Relaxed structures: MgGdAg

In MgGdAg, one Gd atom in 9 was replaced by Y or Hf. All runs used one cell of 27 atoms, in which the atoms and the lattice relaxed.

MgGdAg (P31m), spin-polarized, not the ground state, relaxed in PBEsol:
{"group": "P31m", "cell": {"a": 7.594, "c": 4.185}, "sites": [["Ag", "1a", 0, 0, 0.0002], ["Ag", "2b", "1/3", "2/3", 0.5], ["Gd", "3c", 0, 0.4142, 0.9999], ["Mg", "3c", 0, 0.7557, 0.5]]}

Y substituting for Gd in MgGdAg (P31m), 1 in 9, spin-polarized, not the ground state, relaxed in PBEsol:
27
Lattice="3.7965 -6.5757 -4.1768 -7.5905 0.0019 -4.1775 3.7936 6.5745 -4.1775" pbc="T T T"
Mg -0.93 1.61 -10.461
Mg -0.926 -1.608 -10.441
Mg 1.855 -0.002 -10.441
Gd -2.219 -3.855 -8.353
Gd -3.145 0.002 -8.356
Ag -0.003 0.006 -8.357
Gd 4.448 -0.005 -8.353
Gd 1.571 2.725 -8.356
Gd -2.223 3.851 -8.37
Ag -3.79 6.564 -8.358
Gd 1.574 -2.727 -8.34
Ag -3.799 -2.19 -6.283
Mg -0.925 -1.605 -6.26
Mg 1.852 -0.001 -6.26
Mg -0.93 1.61 -6.264
Ag -3.794 2.195 -6.267
Ag 3.796 2.195 -6.283
Ag -0.004 4.383 -6.267
Ag 0.005 -4.378 -6.247
Ag 3.789 -2.193 -6.247
Y 1.567 -2.715 -4.177
Gd -3.145 0.002 -4.176
Ag -0.001 0.002 -4.174
Gd 1.571 2.725 -4.176
Mg -0.925 -1.609 -2.097
Mg 1.856 -0.004 -2.097
Mg -0.929 1.609 -2.074

Hf substituting for Gd in MgGdAg (P31m), 1 in 9, spin-polarized, not the ground state, relaxed in PBEsol:
27
Lattice="3.7976 -6.5776 -4.121 -7.5665 0.014 -4.1169 3.7711 6.5598 -4.1169" pbc="T T T"
Mg -0.952 1.649 -10.435
Mg -0.927 -1.631 -10.266
Mg 1.876 -0.013 -10.266
Gd -3.143 0.041 -8.273
Ag -0.028 0.048 -8.265
Gd 1.536 2.742 -8.273
Gd -2.204 3.817 -8.288
Gd -2.162 -3.892 -8.214
Gd 1.582 -2.74 -8.17
Gd 4.451 -0.074 -8.214
Ag -3.744 6.485 -8.226
Ag -3.838 -2.181 -6.331
Ag 3.808 2.234 -6.331
Mg -0.91 -1.598 -6.169
Mg 1.839 -0.011 -6.169
Mg -0.932 1.614 -6.156
Ag -3.776 2.196 -6.172
Ag -0.013 4.368 -6.172
Mg 2.859 -4.952 -6.06
Ag 0.064 -4.329 -6.029
Ag 3.718 -2.22 -6.029
Hf 1.527 -2.645 -4.132
Gd -3.136 0.008 -4.104
Ag 0.011 -0.019 -4.102
Gd 1.561 2.719 -4.104
Mg -0.894 -1.63 -2.098
Mg 1.859 -0.041 -2.098
